Relaxed structures: CaIrSn2

Shear strain was applied to CaIrSn2 between [010] and [001]. The strain is the decrease of the right angle between them, in hundredths of a radian. Only the atoms relaxed in the strained cells.

CaIrSn2 (Cmcm), relaxed in r2SCAN (VASP):
{"group": "Cmcm", "cell": {"a": 4.319, "b": 10.878, "c": 7.602}, "sites": [["Ca", "4c", 0, 0.0672, 0.75], ["Ir", "4c", 0, 0.2121, 0.25], ["Sn", "8f", 0, 0.355, 0.5466]]}

CaIrSn2 (Cmcm), relaxed in PBEsol (VASP):
{"group": "Cmcm", "cell": {"a": 4.292, "b": 10.754, "c": 7.56}, "sites": [["Ca", "4c", 0, 0.0682, 0.75], ["Ir", "4c", 0, 0.2119, 0.25], ["Sn", "8f", 0, 0.3563, 0.5461]]}

CaIrSn2 (Cmcm), +1.5% shear strain between [010] and [001], relaxed in r2SCAN (VASP):
{"group": "C2/m", "cell": {"a": 10.879, "b": 4.318, "c": 7.603, "beta": 90.86}, "sites": [["Ca", "4i", 0.0672, 0, 0.7498], ["Ir", "4i", 0.2121, 0, 0.2491], ["Sn", "4i", 0.145, 0.5, 0.0459], ["Sn", "4i", 0.1451, 0.5, 0.4527]]}

CaIrSn2 (Cmcm), +1.5% shear strain between [010] and [001], relaxed in PBEsol (VASP):
{"group": "C2/m", "cell": {"a": 10.754, "b": 4.292, "c": 7.56, "beta": 90.86}, "sites": [["Ca", "4i", 0.0682, 0, 0.7497], ["Ir", "4i", 0.2119, 0, 0.2491], ["Sn", "4i", 0.1437, 0.5, 0.0453], ["Sn", "4i", 0.1438, 0.5, 0.453]]}

CaIrSn2 (Cmcm), +3% shear strain between [010] and [001], relaxed in r2SCAN (VASP):
{"group": "C2/m", "cell": {"a": 10.879, "b": 4.318, "c": 7.604, "beta": 91.72}, "sites": [["Ca", "4i", 0.0672, 0, 0.7496], ["Ir", "4i", 0.212, 0, 0.2481], ["Sn", "4i", 0.1449, 0.5, 0.0452], ["Sn", "4i", 0.1452, 0.5, 0.4519]]}

CaIrSn2 (Cmcm), +3% shear strain between [010] and [001], relaxed in PBEsol (VASP):
{"group": "C2/m", "cell": {"a": 10.755, "b": 4.292, "c": 7.561, "beta": 91.72}, "sites": [["Ca", "4i", 0.0682, 0, 0.7493], ["Ir", "4i", 0.2119, 0, 0.2482], ["Sn", "4i", 0.1436, 0.5, 0.0445], ["Sn", "4i", 0.1438, 0.5, 0.4522]]}

CaIrSn2 (Cmcm), +4.5% shear strain between [010] and [001], relaxed in r2SCAN (VASP):
{"group": "C2/m", "cell": {"a": 10.881, "b": 4.318, "c": 7.605, "beta": 92.58}, "sites": [["Ca", "4i", 0.0673, 0, 0.7493], ["Ir", "4i", 0.212, 0, 0.2472], ["Sn", "4i", 0.1448, 0.5, 0.0445], ["Sn", "4i", 0.1453, 0.5, 0.4512]]}

CaIrSn2 (Cmcm), +4.5% shear strain between [010] and [001], relaxed in PBEsol (VASP):
{"group": "C2/m", "cell": {"a": 10.757, "b": 4.292, "c": 7.562, "beta": 92.58}, "sites": [["Ca", "4i", 0.0683, 0, 0.7489], ["Ir", "4i", 0.2118, 0, 0.2473], ["Sn", "4i", 0.1436, 0.5, 0.0436], ["Sn", "4i", 0.1438, 0.5, 0.4513]]}
